Relaxed structures: Ge2SiN4

In Ge2SiN4, one Ge atom in 8 (4-fold site) was replaced by Al, Cr or Sb. All runs used one cell of 28 atoms, in which the atoms and the lattice relaxed.

Al substituting for Ge (4-fold site) in Ge2SiN4 (R3m), 1 in 8, spin-polarized, relaxed in PBEsol (VASP):
28
Lattice="-2.8552 4.0331 2.853 0 0 5.7059 5.7248 8.0891 0" pbc="T T T"
N 0.049 0.996 1.359
N 2.912 5.039 1.497
Si 0.013 2.027 2.853
N -1.446 3.108 2.853
N 1.478 3.064 2.853
Si -1.388 5.072 2.853
Ge 1.406 5.051 2.853
N 1.351 7.011 2.853
N 4.357 6.956 2.853
Ge 2.855 8.076 2.853
N 2.912 5.039 4.208
N -0.043 5.1 4.16
N 0.049 0.996 4.347
Ge -0.008 7.048 4.266
Ge 2.882 11.116 4.288
N 2.813 9.138 4.396
N -1.537 2.948 5.706
N 1.505 2.914 5.706
Al -0.008 4.031 5.706
Si 2.876 6.072 5.706
N 4.348 7.114 5.706
N 1.413 7.155 5.706
Si 1.434 9.088 5.706
Ge 4.301 9.111 5.706
N 2.813 9.138 7.016
Ge -0.008 7.048 7.146
Ge 2.882 11.116 7.124
N -0.043 5.1 7.252

Cr substituting for Ge (4-fold site) in Ge2SiN4 (R3m), 1 in 8, spin-polarized, relaxed in PBEsol (VASP):
28
Lattice="-2.859 4.0384 2.8567 0 0 5.7134 5.6892 8.0692 0" pbc="T T T"
N 0.041 0.992 1.361
N 2.89 5.028 1.498
Si 0.013 2.03 2.857
N -1.456 3.107 2.857
N 1.477 3.066 2.857
Si -1.436 5.046 2.857
Ge 1.417 5.043 2.857
N 4.335 6.943 2.857
N 1.315 6.993 2.857
Ge 2.83 8.066 2.857
N 2.89 5.028 4.216
N -0.067 5.083 4.174
Ge -0.013 7.064 4.286
Ge 2.835 11.101 4.285
N 0.041 0.992 4.353
N 2.787 9.13 4.404
N 1.473 2.907 5.713
N -1.514 2.97 5.713
Cr -0.009 4.035 5.713
Si 2.855 6.063 5.713
N 1.391 7.145 5.713
N 4.317 7.098 5.713
Si 1.414 9.084 5.713
Ge 4.265 9.081 5.713
N 2.787 9.13 7.023
Ge -0.013 7.064 7.141
Ge 2.835 11.101 7.142
N -0.067 5.083 7.253
